Computed properties of Pt3Se (Cmcm)

This crystal was modelled from Pd3Se (Cmcm) by replacing Pd by Pt.

The geometry is from PBEsol (Quantum ESPRESSO, 45 Ry cutoff) under symmetry constraints. Single-point runs followed with rMGGAC (VASP). Values from r2SCAN (VASP) follow a separate relaxation.

Computing times, on virtual CPUs of a shared Intel Xeon server
Method | k-points | One run
PBEsol (Quantum ESPRESSO) | 8×8×7 | 2.3 min on 8 CPUs
rMGGAC (VASP) | 8×8×7 | not given
r2SCAN (VASP) | 8×8×7 | not given
HSE06 (VASP) | 5×5×4 | not given
One run is the wall time to compute the 8-atom cell from scratch, at fixed geometry with those k-points, plus any analysis of its bands, orbitals and charges, which differs between methods.

rMGGAC is the meta-GGA MGGAC with a revised correlation, which also depends on the kinetic energy density. The density of states is a broadened average over interpolated bands, and can be 20% or more from the value at the Fermi level itself.

Orthorhombic, Cmcm (No. 63), with a = 8.792 Å, b = 5.311 Å, c = 5.533 Å
Se 4c (0, 0.609, 1/4)
Pt 4a (0, 0, 0), 8g (0.222, 0.244, 1/4)

Formation energy (eV/atom): PBEsol gives 0.101, r2SCAN gives 0.102
Volume per atom (Å³): PBEsol gives 16.15, r2SCAN gives 17.05
Density of states at E_F (states/eV per atom): PBEsol gives 0.72, rMGGAC gives 0.60, r2SCAN gives 0.67

It has no band gap in PBEsol, and the states at the Fermi level are mainly Pt d. The machine-learned potential MACE-MPA-0 has no result, as it relaxes the crystal to another structure.

In PBEsol it is unstable against its elements.